Crystal record: Y2Si2CN6 (Immm)

Y2Si2CN6 was derived from Y2C3N6 (C2/m) by replacing 66.7% of the C by Si in an ordered pattern.

Our DFT code relaxed the cell in r2SCAN, with our DFT code's soft PAW datasets, plane waves to 500 eV, Gaussian smearing of 0.02 eV. That geometry also served for the hybrid HSE06 (VASP). A copy was also relaxed with PBEsol (our DFT code).

Computing times, on virtual CPUs of a shared AMD EPYC server
Method | k-points | One run
r2SCAN (our DFT code) | 6×5×6 | 70 s on 1 CPU
PBEsol (our DFT code) | 6×5×6 | 40 s on 1 CPU
PBE0 (VASP) | 4×3×4 | not given
HSE06 (VASP) | 4×3×4 | not given
One run is the wall time to compute the 11-atom cell from scratch, at fixed geometry with those k-points, plus any analysis of its bands, orbitals and charges, which differs between methods.

An atom moved by 1.6 Å as the cell relaxed, so its bonds may not be those that it was built with. The cell's proportions changed by 58% as it relaxed. A machine-learned potential finds that this structure, once disturbed, distorts and gains at least 27 meV per atom. The formation energy's elemental references include diamond-cubic C.

data_Y2Si2CN6
_symmetry_space_group_name_H-M 'Immm'
_symmetry_Int_Tables_number 71
_cell_length_a 3.321
_cell_length_b 5.867
_cell_length_c 18.121
_cell_angle_alpha 90
_cell_angle_beta 90
_cell_angle_gamma 90
loop_
_atom_site_label
_atom_site_fract_x
_atom_site_fract_y
_atom_site_fract_z
C1 0 0 0
Si1 0.5 0 0.132
N1 0 0 0.0678
N2 0 0.2596 0.323
Y1 0 0.5 0.2076

At 0 K, r2SCAN finds it unstable, with imaginary vibration at the zone centre (down to 163i cm⁻¹).

Band gap (eV): r2SCAN gives 0.93, HSE06 gives 1.56, PBEsol gives 0.50
Formation energy (eV/atom): r2SCAN gives −0.909, PBEsol gives −0.837
Volume per atom (Å³): r2SCAN gives 16.05, PBEsol gives 15.90
Harmonic-mean electron mass (m_e): PBEsol gives 0.802

In r2SCAN the gap is indirect; the valence edge is mainly N p; the conduction edge is mainly C p and N p. PBE0 typically makes a semiconductor's gap 0.5 eV too wide. The hybrid PBE0 in the program VASP disagrees on the band gap, giving 2.25 eV.